Relaxed structures: Zn3V2O8

In Zn3V2O8, one V atom in 4 was replaced by Ge, Zr or Hf. All runs used one cell of 26 atoms, in which the atoms and the lattice relaxed.

Ge substituting for V in Zn3V2O8 (Cmce), 1 in 4, spin-polarized, relaxed in r2SCAN:
26
Lattice="-6.0278 0 0 -3.0139 5.7594 -0.0168 0 0.0242 -8.2447" pbc="T T T"
O -7.417 4.423 -8.255
O -4.638 4.423 -8.255
O -4.399 1.398 -8.216
O -1.629 1.398 -8.216
V -6.028 4.366 -7.279
O -6.028 2.904 -6.372
Zn -4.53 1.585 -6.151
Zn -1.498 1.585 -6.151
O -6.028 5.758 -6.186
O -3.014 5.767 -6.248
O -3.014 2.91 -6.032
V -3.014 4.374 -5.139
O -4.583 1.366 -4.16
O -1.445 1.366 -4.16
O -7.652 4.422 -4.159
O -4.404 4.422 -4.159
Zn -3.014 0.076 -4.099
Ge -6.028 1.4 -3.151
O -6.028 2.892 -2.226
O -3.014 0.021 -2.059
Zn -7.529 4.175 -2.091
Zn -4.527 4.175 -2.091
O -3.014 5.726 -2.057
O -3.014 2.868 -1.871
V -3.014 1.416 -0.956
Zn -6.028 0.009 -0.029

Ge substituting for V in Zn3V2O8 (Cmce), 1 in 4, spin-polarized, relaxed in PBEsol:
26
Lattice="-6.0266 0 0 -3.0133 5.7551 -0.0218 0 0.0313 -8.2299" pbc="T T T"
O -4.4 1.4 -8.2
O -1.626 1.4 -8.2
V -6.027 4.372 -7.273
O -6.027 2.907 -6.369
O -6.027 5.76 -6.176
O -3.013 5.774 -6.244
Zn -4.53 1.59 -6.138
Zn -1.496 1.59 -6.138
O -3.013 2.911 -6.032
V -3.013 4.375 -5.137
O -4.568 1.383 -4.152
O -1.458 1.383 -4.152
O -7.652 4.424 -4.155
O -4.401 4.424 -4.155
Zn -3.013 0.082 -4.09
Ge -6.027 1.397 -3.151
O -6.027 2.893 -2.21
O -3.013 0.015 -2.056
Zn -7.529 4.17 -2.096
Zn -4.524 4.17 -2.096
O -3.013 5.709 -2.053
O -3.013 2.864 -1.868
V -3.013 1.409 -0.955
Zn -6.027 0.011 -0.026
O -7.419 4.397 -0.017
O -4.635 4.397 -0.017

Zr substituting for V in Zn3V2O8 (Cmce), 1 in 4, spin-polarized, relaxed in r2SCAN:
26
Lattice="-6.0763 0 0 -3.0381 5.8918 -0.0115 0 0.0165 -8.3285" pbc="T T T"
O -4.448 1.383 -8.297
O -1.629 1.383 -8.297
O -7.468 4.481 -8.309
O -4.685 4.481 -8.309
Zn -3.038 5.813 -8.271
V -6.076 4.422 -7.334
O -6.076 2.945 -6.427
Zn -4.533 1.653 -6.285
Zn -1.543 1.653 -6.285
O -6.076 5.822 -6.291
O -3.038 5.864 -6.277
O -3.038 3.038 -6.121
V -3.038 4.476 -5.186
O -4.518 1.41 -4.34
O -1.559 1.41 -4.34
Zn -3.038 0.062 -4.203
O -7.741 4.592 -4.169
O -4.411 4.592 -4.169
Zr -6.076 1.413 -3.182
O -6.076 3.148 -2.252
O -3.038 0.112 -2.087
Zn -7.615 4.295 -2.051
Zn -4.538 4.295 -2.051
O -3.038 2.885 -1.856
O -3.038 5.676 -1.922
V -3.038 1.437 -0.94

Zr substituting for V in Zn3V2O8 (Cmce), 1 in 4, spin-polarized, relaxed in PBEsol:
26
Lattice="-6.0639 0 0 -3.0319 5.8776 -0.0159 0 0.0227 -8.3227" pbc="T T T"
O -4.441 1.383 -8.287
O -1.623 1.383 -8.287
O -7.456 4.479 -8.307
O -4.672 4.479 -8.307
Zn -3.032 5.807 -8.271
V -6.064 4.419 -7.332
O -6.064 2.939 -6.431
Zn -4.524 1.646 -6.278
Zn -1.539 1.646 -6.278
O -6.064 5.82 -6.285
O -3.032 5.866 -6.28
O -3.032 3.029 -6.123
V -3.032 4.472 -5.19
O -4.513 1.42 -4.337
O -1.551 1.42 -4.337
Zn -3.032 0.07 -4.194
O -7.726 4.585 -4.171
O -4.401 4.585 -4.171
Zr -6.064 1.406 -3.184
O -6.064 3.139 -2.251
O -3.032 0.106 -2.088
Zn -7.597 4.287 -2.058
Zn -4.53 4.287 -2.058
O -3.032 2.879 -1.853
O -3.032 5.658 -1.926
V -3.032 1.429 -0.938

Hf substituting for V in Zn3V2O8 (Cmce), 1 in 4, spin-polarized, relaxed in r2SCAN:
26
Lattice="-6.0719 0 0 -3.036 5.8792 -0.0093 0 0.0134 -8.3258" pbc="T T T"
O -4.443 1.382 -8.292
O -1.629 1.382 -8.292
O -7.463 4.474 -8.305
O -4.681 4.474 -8.305
Zn -3.036 5.803 -8.273
V -6.072 4.412 -7.331
O -6.072 2.935 -6.428
Zn -4.533 1.637 -6.275
Zn -1.539 1.637 -6.275
O -6.072 5.813 -6.282
O -3.036 5.857 -6.275
O -3.036 3.021 -6.121
V -3.036 4.46 -5.186
O -4.527 1.405 -4.33
O -1.545 1.405 -4.33
Zn -3.036 0.064 -4.195
O -7.736 4.566 -4.172
O -4.408 4.566 -4.172
Hf -6.072 1.412 -3.174
O -6.072 3.129 -2.247
O -3.036 0.107 -2.086
Zn -7.606 4.288 -2.053
Zn -4.538 4.288 -2.053
O -3.036 2.884 -1.853
O -3.036 5.681 -1.934
V -3.036 1.436 -0.939

Hf substituting for V in Zn3V2O8 (Cmce), 1 in 4, spin-polarized, relaxed in PBEsol:
26
Lattice="-6.0644 0 0 -3.0322 5.8706 -0.0141 0 0.0202 -8.3137" pbc="T T T"
O -4.44 1.382 -8.276
O -1.624 1.382 -8.276
O -7.456 4.474 -8.301
O -4.672 4.474 -8.301
Zn -3.032 5.802 -8.265
V -6.064 4.414 -7.326
O -6.064 2.934 -6.425
Zn -4.527 1.64 -6.266
Zn -1.537 1.64 -6.266
O -6.064 5.813 -6.275
O -3.032 5.857 -6.275
O -3.032 3.02 -6.113
V -3.032 4.464 -5.183
O -4.52 1.412 -4.325
O -1.544 1.412 -4.325
Zn -3.032 0.071 -4.186
O -7.725 4.571 -4.166
O -4.404 4.571 -4.166
Hf -6.064 1.402 -3.174
O -6.064 3.122 -2.25
O -3.032 0.103 -2.085
Zn -7.596 4.279 -2.058
Zn -4.533 4.279 -2.058
O -3.032 5.668 -1.933
O -3.032 2.881 -1.85
V -3.032 1.43 -0.937
